Relaxed structures: NiSbS

One point defect at a time was put into NiSbS: S vacancy; Sb-on-S antisite; S-on-Sb antisite. The perfect cell has 24 atoms. Its lattice was held, and the atoms relaxed.

NiSbS (P213), relaxed in r2SCAN (VASP):
{"group": "P2_13", "cell": {"a": 5.929}, "sites": [["Ni", "4a", 0.0172, 0.0172, 0.0172], ["S", "4a", 0.1192, 0.8808, 0.3808], ["Sb", "4a", 0.1274, 0.6274, 0.8726]]}

A neutral S vacancy in NiSbS (P213), 24-atom cell, relaxed in r2SCAN (VASP):
{"group": "R3", "cell": {"a": 8.385, "c": 20.539}, "sites": [["Ni", "3a", 0, 0, 0.4925], ["Ni", "3a", 0, 0, 0.9932], ["Ni", "9b", 0.002, 0.4769, 0.5042], ["Ni", "9b", 0.1544, 0.3433, 0.3374], ["S", "3a", 0, 0, 0.6894], ["S", "9b", 0.0874, 0.4159, 0.1042], ["S", "9b", 0.0916, 0.4132, 0.6033], ["Sb", "3a", 0, 0, 0.2927], ["Sb", "3a", 0, 0, 0.8118], ["Sb", "9b", 0.0837, 0.679, 0.229], ["Sb", "9b", 0.085, 0.6671, 0.732]]}

A neutral S vacancy in NiSbS (P213), 24-atom cell, relaxed in PBEsol (VASP):
{"group": "R3", "cell": {"a": 8.283, "c": 20.29}, "sites": [["Ni", "3a", 0, 0, 0.4906], ["Ni", "3a", 0, 0, 0.9911], ["Ni", "9b", 0.1396, 0.3366, 0.8383], ["Ni", "9b", 0.1515, 0.3465, 0.3383], ["S", "3a", 0, 0, 0.689], ["S", "9b", 0.0872, 0.4176, 0.1041], ["S", "9b", 0.0903, 0.4135, 0.6039], ["Sb", "3a", 0, 0, 0.293], ["Sb", "3a", 0, 0, 0.8144], ["Sb", "9b", 0.0872, 0.672, 0.7312], ["Sb", "9b", 0.0872, 0.6853, 0.2281]]}

A neutral Sb-on-S antisite in NiSbS (P213), 24-atom cell, relaxed in r2SCAN (VASP):
{"group": "R3", "cell": {"a": 8.385, "c": 20.539}, "sites": [["Ni", "3a", 0, 0, 0.4915], ["Ni", "3a", 0, 0, 0.9914], ["Ni", "9b", 0.0037, 0.4851, 0.5017], ["Ni", "9b", 0.1558, 0.3466, 0.3372], ["S", "3a", 0, 0, 0.688], ["S", "9b", 0.0843, 0.4117, 0.1038], ["S", "9b", 0.0865, 0.4144, 0.6031], ["Sb", "3a", 0, 0, 0.187], ["Sb", "3a", 0, 0, 0.3219], ["Sb", "3a", 0, 0, 0.8098], ["Sb", "9b", 0.0833, 0.6681, 0.2293], ["Sb", "9b", 0.084, 0.67, 0.7284]]}

A neutral Sb-on-S antisite in NiSbS (P213), 24-atom cell, relaxed in PBEsol (VASP):
{"group": "R3", "cell": {"a": 8.283, "c": 20.29}, "sites": [["Ni", "3a", 0, 0, 0.4895], ["Ni", "3a", 0, 0, 0.9898], ["Ni", "9b", 0.0037, 0.4809, 0.5025], ["Ni", "9b", 0.1521, 0.3492, 0.3377], ["S", "3a", 0, 0, 0.6869], ["S", "9b", 0.0843, 0.4128, 0.104], ["S", "9b", 0.0857, 0.4158, 0.6035], ["Sb", "3a", 0, 0, 0.187], ["Sb", "3a", 0, 0, 0.3238], ["Sb", "3a", 0, 0, 0.8108], ["Sb", "9b", 0.0858, 0.6727, 0.2287], ["Sb", "9b", 0.0865, 0.676, 0.7276]]}

A neutral S-on-Sb antisite in NiSbS (P213), 24-atom cell, relaxed in r2SCAN (VASP):
{"group": "R3", "cell": {"a": 8.385, "c": 20.539}, "sites": [["Ni", "3a", 0, 0, 0.4922], ["Ni", "3a", 0, 0, 0.9916], ["Ni", "9b", 0.0087, 0.4871, 0.0014], ["Ni", "9b", 0.1554, 0.3459, 0.837], ["S", "3a", 0, 0, 0.2017], ["S", "3a", 0, 0, 0.3065], ["S", "3a", 0, 0, 0.6882], ["S", "9b", 0.0875, 0.415, 0.6027], ["S", "9b", 0.0899, 0.4152, 0.1031], ["Sb", "3a", 0, 0, 0.8118], ["Sb", "9b", 0.0834, 0.6681, 0.7291], ["Sb", "9b", 0.0842, 0.668, 0.2294]]}

A neutral S-on-Sb antisite in NiSbS (P213), 24-atom cell, relaxed in PBEsol (VASP):
{"group": "R3", "cell": {"a": 8.283, "c": 20.29}, "sites": [["Ni", "3a", 0, 0, 0.4907], ["Ni", "3a", 0, 0, 0.9894], ["Ni", "9b", 0.0111, 0.4842, 0.002], ["Ni", "9b", 0.1536, 0.3508, 0.8375], ["S", "3a", 0, 0, 0.1997], ["S", "3a", 0, 0, 0.3095], ["S", "3a", 0, 0, 0.6871], ["S", "9b", 0.0867, 0.4158, 0.603], ["S", "9b", 0.0893, 0.416, 0.1037], ["Sb", "3a", 0, 0, 0.8137], ["Sb", "9b", 0.086, 0.6735, 0.7283], ["Sb", "9b", 0.0868, 0.6737, 0.2289]]}
